Computed properties of InAl4BP6 (P3m1)

This crystal was built from InAl4BAs6 (P3m1; itself made from AlAs by substitution) by replacing As by P.

How was it computed?
We optimised the atoms and lattice with plane-wave r2SCAN in our DFT code, keeping the symmetry. We then ran the hybrid HSE06 (VASP) on the result. For comparison we relaxed it with PBEsol (our DFT code).

Computing times, on virtual CPUs of a shared AMD EPYC server
Method | k-points | One run
r2SCAN (our DFT code) | 7×7×1 | 26 s on 1 CPU
r2SCAN (VASP) | 7×7×1 | not given
PBEsol (our DFT code) | 7×7×1 | 15 s on 1 CPU
MS2 (GPAW) | 7×7×1 | not given
HLE17 (VASP) | 7×7×1 | not given
HSEsol+SOC (our DFT code) | 4×4×1 | 2 min on 2 CPUs
HSE06 (VASP) | 4×4×1 | not given
One run is the wall time to compute the 12-atom cell from scratch, at fixed geometry with those k-points, plus any analysis of its bands, orbitals and charges, which differs between methods.

The formation energy's elemental references include orthorhombic P.

What does the calculation predict?
Property | Method and value
Band gap (eV) | r2SCAN gives 0.55, HSE06 gives 1.05, PBEsol gives 0.31
Formation energy (eV/atom) | r2SCAN gives −0.460, PBEsol gives −0.318
Volume per atom (Å³) | r2SCAN gives 19.95, PBEsol gives 19.76
Bulk modulus (GPa) | PBEsol gives 87

In r2SCAN the gap is direct; the valence edge is mainly P p; the conduction edge is mainly B s and P s.

What is known of its stability?
At 0 K, r2SCAN finds no imaginary vibration at the zone centre.

Where are the atoms?
Trigonal, P3m1 (No. 156), with a = 3.827 Å, c = 18.877 Å
B 1c (2/3, 1/3, 0.8352)
Al 1a (0, 0, 0.9931), 1b (1/3, 2/3, 0.1614), 1c (2/3, 1/3, 0.3300), 1a (0, 0, 0.4987)
P 1b (1/3, 2/3, 0.0362), 1c (2/3, 1/3, 0.2049), 1a (0, 0, 0.3735), 1b (1/3, 2/3, 0.5416), 1c (2/3, 1/3, 0.7321), 1a (0, 0, 0.8676)
In 1b (1/3, 2/3, 0.6756)